Relaxed structures: Bi

Biaxial strain was applied to pure Bi in the (0001) plane. Positive strain is tensile. The atoms and the rest of the lattice relaxed, so that the only stress is the imposed one.

Bi (R-3m), relaxed in vdW-DF (SIESTA):
{"group": "R-3m", "cell": {"a": 4.64, "c": 13.198}, "sites": [["Bi", "6c", 0, 0, 0.2708]]}

Bi (R-3m), -0.5% biaxial strain in the (0001) plane, relaxed in r2SCAN (VASP):
{"group": "R-3m", "cell": {"a": 4.512, "c": 12.468}, "sites": [["Bi", "6c", 0, 0, 0.2684]]}

Bi (R-3m), -0.5% biaxial strain in the (0001) plane, relaxed in PBEsol (VASP):
{"group": "R-3m", "cell": {"a": 4.502, "c": 11.718}, "sites": [["Bi", "6c", 0, 0, 0.2633]]}

Bi (R-3m), -0.5% biaxial strain in the (0001) plane, relaxed in LDA (GPAW):
{"group": "R-3m", "cell": {"a": 4.467, "c": 11.557}, "sites": [["Bi", "6c", 0, 0, 0.2629]]}

Bi (R-3m), -0.5% biaxial strain in the (0001) plane, relaxed in rSCAN (VASP):
{"group": "R-3m", "cell": {"a": 4.523, "c": 12.43}, "sites": [["Bi", "6c", 0, 0, 0.2681]]}

Bi (R-3m), -0.5% biaxial strain in the (0001) plane, relaxed in vdW-DF (SIESTA):
{"group": "R-3m", "cell": {"a": 4.617, "c": 13.305}, "sites": [["Bi", "6c", 0, 0, 0.271]]}

Bi (R-3m), -1% biaxial strain in the (0001) plane, relaxed in r2SCAN (VASP):
{"group": "R-3m", "cell": {"a": 4.489, "c": 12.567}, "sites": [["Bi", "6c", 0, 0, 0.2686]]}

Bi (R-3m), -1% biaxial strain in the (0001) plane, relaxed in PBEsol (VASP):
{"group": "R-3m", "cell": {"a": 4.48, "c": 11.792}, "sites": [["Bi", "6c", 0, 0, 0.2633]]}

Bi (R-3m), -1% biaxial strain in the (0001) plane, relaxed in LDA (GPAW):
{"group": "R-3m", "cell": {"a": 4.445, "c": 11.629}, "sites": [["Bi", "6c", 0, 0, 0.2629]]}

Bi (R-3m), -1% biaxial strain in the (0001) plane, relaxed in rSCAN (VASP):
{"group": "R-3m", "cell": {"a": 4.501, "c": 12.528}, "sites": [["Bi", "6c", 0, 0, 0.2682]]}

Bi (R-3m), -1% biaxial strain in the (0001) plane, relaxed in vdW-DF (SIESTA):
{"group": "R-3m", "cell": {"a": 4.594, "c": 13.454}, "sites": [["Bi", "6c", 0, 0, 0.2712]]}

Bi (R-3m), -1.5% biaxial strain in the (0001) plane, relaxed in r2SCAN (VASP):
{"group": "R-3m", "cell": {"a": 4.466, "c": 12.689}, "sites": [["Bi", "6c", 0, 0, 0.2688]]}

Bi (R-3m), -1.5% biaxial strain in the (0001) plane, relaxed in PBEsol (VASP):
{"group": "R-3m", "cell": {"a": 4.457, "c": 11.866}, "sites": [["Bi", "6c", 0, 0, 0.2634]]}

Bi (R-3m), -1.5% biaxial strain in the (0001) plane, relaxed in LDA (GPAW):
{"group": "R-3m", "cell": {"a": 4.422, "c": 11.701}, "sites": [["Bi", "6c", 0, 0, 0.2629]]}

Bi (R-3m), -1.5% biaxial strain in the (0001) plane, relaxed in rSCAN (VASP):
{"group": "R-3m", "cell": {"a": 4.478, "c": 12.64}, "sites": [["Bi", "6c", 0, 0, 0.2684]]}

Bi (R-3m), -1.5% biaxial strain in the (0001) plane, relaxed in vdW-DF (SIESTA):
{"group": "R-3m", "cell": {"a": 4.571, "c": 13.584}, "sites": [["Bi", "6c", 0, 0, 0.2715]]}

Bi (R-3m), -1.5% biaxial strain in the (0001) plane, other dimensions held, relaxed in r2SCAN (VASP):
{"group": "R-3m", "cell": {"a": 4.466, "c": 12.37}, "sites": [["Bi", "6c", 0, 0, 0.2672]]}

Bi (R-3m), -1.5% biaxial strain in the (0001) plane, other dimensions held, relaxed in PBEsol (VASP):
{"group": "R-3m", "cell": {"a": 4.457, "c": 11.648}, "sites": [["Bi", "6c", 0, 0, 0.2622]]}

Bi (R-3m), -1.5% biaxial strain in the (0001) plane, other dimensions held, relaxed in LDA (GPAW):
{"group": "R-3m", "cell": {"a": 4.422, "c": 11.488}, "sites": [["Bi", "6c", 0, 0, 0.2616]]}

Bi (R-3m), -1.5% biaxial strain in the (0001) plane, other dimensions held, relaxed in rSCAN (VASP):
{"group": "R-3m", "cell": {"a": 4.478, "c": 12.346}, "sites": [["Bi", "6c", 0, 0, 0.267]]}

Bi (R-3m), -1.5% biaxial strain in the (0001) plane, other dimensions held, relaxed in vdW-DF (SIESTA):
{"group": "R-3m", "cell": {"a": 4.571, "c": 13.191}, "sites": [["Bi", "6c", 0, 0, 0.2698]]}
